Relaxed structures: Ti4Co5Ni

Biaxial strain was applied to Ti4Co5Ni in the (110) plane. Positive strain is tensile. The atoms and the rest of the lattice relaxed, so that the only stress is the imposed one.

Ti4Co5Ni (P4/mmm), spin-polarized, unstable to distortion according to a learned potential, relaxed in PBEsol:
{"group": "P4/mmm", "cell": {"a": 2.982, "c": 13.627}, "sites": [["Co", "1b", 0, 0, 0.5], ["Co", "2g", 0, 0, 0.0916], ["Co", "2g", 0, 0, 0.2939], ["Ni", "1c", 0.5, 0.5, 0], ["Ti", "2h", 0.5, 0.5, 0.1822], ["Ti", "2h", 0.5, 0.5, 0.3945]]}

Ti4Co5Ni (P4/mmm), spin-polarized, unstable to distortion according to a learned potential, relaxed in r2SCAN (doubtful):
{"group": "P4/mmm", "cell": {"a": 2.978, "c": 14.5}, "sites": [["Co", "1b", 0, 0, 0.5], ["Co", "2g", 0, 0, 0.0905], ["Co", "2g", 0, 0, 0.2939], ["Ni", "1c", 0.5, 0.5, 0], ["Ti", "2h", 0.5, 0.5, 0.1884], ["Ti", "2h", 0.5, 0.5, 0.396]]}

Ti4Co5Ni (P4/mmm), -1% biaxial strain in the (110) plane, spin-polarized, relaxed in PBEsol:
{"group": "Cmmm", "cell": {"a": 4.175, "b": 4.252, "c": 13.491}, "sites": [["Co", "2d", 0, 0, 0.5], ["Co", "4k", 0, 0, 0.0918], ["Co", "4k", 0, 0, 0.2941], ["Ni", "2b", 0, 0.5, 0], ["Ti", "4l", 0, 0.5, 0.1824], ["Ti", "4l", 0, 0.5, 0.3946]]}

Ti4Co5Ni (P4/mmm), -0.5% biaxial strain in the (110) plane, spin-polarized, relaxed in PBEsol:
{"group": "Cmmm", "cell": {"a": 4.196, "b": 4.234, "c": 13.559}, "sites": [["Co", "2d", 0, 0, 0.5], ["Co", "4k", 0, 0, 0.0917], ["Co", "4k", 0, 0, 0.294], ["Ni", "2b", 0, 0.5, 0], ["Ti", "4l", 0, 0.5, 0.1823], ["Ti", "4l", 0, 0.5, 0.3945]]}

Ti4Co5Ni (P4/mmm), +0.5% biaxial strain in the (110) plane, spin-polarized, relaxed in PBEsol:
{"group": "Cmmm", "cell": {"a": 4.2, "b": 4.238, "c": 13.695}, "sites": [["Co", "2d", 0, 0, 0.5], ["Co", "4k", 0, 0, 0.0915], ["Co", "4k", 0, 0, 0.2938], ["Ni", "2b", 0, 0.5, 0], ["Ti", "4l", 0, 0.5, 0.1822], ["Ti", "4l", 0, 0.5, 0.3945]]}

Ti4Co5Ni (P4/mmm), +1% biaxial strain in the (110) plane, spin-polarized, relaxed in PBEsol:
{"group": "Cmmm", "cell": {"a": 4.183, "b": 4.259, "c": 13.764}, "sites": [["Co", "2d", 0, 0, 0.5], ["Co", "4k", 0, 0, 0.0914], ["Co", "4k", 0, 0, 0.2936], ["Ni", "2b", 0, 0.5, 0], ["Ti", "4l", 0, 0.5, 0.1822], ["Ti", "4l", 0, 0.5, 0.3945]]}

Ti4Co5Ni (P4/mmm), +1% biaxial strain in the (110) plane, other dimensions held, spin-polarized, relaxed in PBEsol:
{"group": "Cmmm", "cell": {"a": 4.217, "b": 4.259, "c": 13.764}, "sites": [["Co", "2d", 0, 0, 0.5], ["Co", "4k", 0, 0, 0.0913], ["Co", "4k", 0, 0, 0.2939], ["Ni", "2b", 0, 0.5, 0], ["Ti", "4l", 0, 0.5, 0.1822], ["Ti", "4l", 0, 0.5, 0.3945]]}
